Relaxed structures: Ge4Si

In Ge4Si, one Ge atom in 24 (site 1 of 8) was replaced by Al or Ga. All runs used one cell of 30 atoms, in which the atoms and the lattice relaxed.

Ge4Si (Cm), relaxed in PBE (GPAW):
{"group": "Cm", "cell": {"a": 6.983, "b": 4.032, "c": 16.622, "beta": 98.04}, "sites": [["Ge", "2a", 0, 0, 0], ["Ge", "2a", 0.0505, 0, 0.1517], ["Ge", "2a", 0.1495, 0.5, 0.9484], ["Ge", "2a", 0.2004, 0, 0.6013], ["Ge", "2a", 0.251, 0, 0.7531], ["Ge", "2a", 0.2995, 0.5, 0.3986], ["Ge", "2a", 0.35, 0.5, 0.5499], ["Ge", "2a", 0.449, 0, 0.347], ["Si", "2a", 0.1003, 0.5, 0.8008], ["Si", "2a", 0.3998, 0, 0.1993]]}

Al substituting for Ge (site 1 of 8) in Ge4Si (Cm), 1 in 24, relaxed in PBE (GPAW):
30
Lattice="6.0461 -3.4907 0.0019 6.0468 3.4919 0.0009 -2.0116 1.1614 16.5027" pbc="T T T"
Al 0 0 0.019
Ge 0.001 0 2.513
Ge 4.031 0 2.487
Ge 8.063 0.001 2.488
Si 2.01 -1.161 3.287
Si 6.048 -1.17 3.288
Si 4.037 2.33 3.287
Ge 2.024 -1.169 5.719
Ge 6.049 -1.154 5.719
Ge 4.024 2.321 5.719
Ge 4.037 -2.331 6.581
Ge 2.012 1.16 6.587
Ge 6.048 1.169 6.588
Ge 4.036 -2.33 9.066
Ge 2.015 1.161 9.076
Ge 6.048 1.166 9.077
Ge -0.002 0.001 9.94
Ge 4.033 -0.005 9.933
Ge 8.068 0.002 9.934
Ge -0.005 0.003 12.438
Ge 4.033 -0.01 12.434
Ge 8.072 0.004 12.435
Si 2.005 -1.158 13.227
Si 6.062 -1.156 13.228
Si 4.033 2.311 13.227
Ge 2.027 -1.17 15.654
Ge 6.044 -1.169 15.656
Ge 4.035 2.333 15.655
Ge 2.019 1.161 16.471
Ge 6.05 1.163 16.472

Ga substituting for Ge (site 1 of 8) in Ge4Si (Cm), 1 in 24, relaxed in PBE (GPAW):
30
Lattice="6.0437 -3.4893 0.0017 6.0443 3.4903 0.0009 -2.0111 1.1611 16.4942" pbc="T T T"
Ga 0 0 0.014
Ge 0.001 0 2.496
Ge 4.03 0 2.487
Ge 8.059 0.001 2.488
Si 2.008 -1.159 3.282
Si 6.045 -1.171 3.282
Si 4.037 2.33 3.281
Ge 2.022 -1.167 5.714
Ge 6.046 -1.155 5.714
Ge 4.024 2.321 5.714
Ge 4.035 -2.329 6.577
Ge 2.012 1.16 6.582
Ge 6.046 1.167 6.583
Ge 4.033 -2.329 9.062
Ge 2.014 1.161 9.071
Ge 6.046 1.165 9.072
Ge -0.001 0.001 9.935
Ge 4.031 -0.005 9.929
Ge 8.064 0.001 9.93
Ge -0.004 0.002 12.433
Ge 4.032 -0.008 12.43
Ge 8.067 0.003 12.431
Si 2.007 -1.158 13.222
Si 6.057 -1.157 13.223
Si 4.031 2.313 13.222
Ge 2.032 -1.173 15.651
Ge 6.035 -1.172 15.652
Ge 4.033 2.339 15.652
Ge 2.017 1.161 16.467
Ge 6.047 1.163 16.468
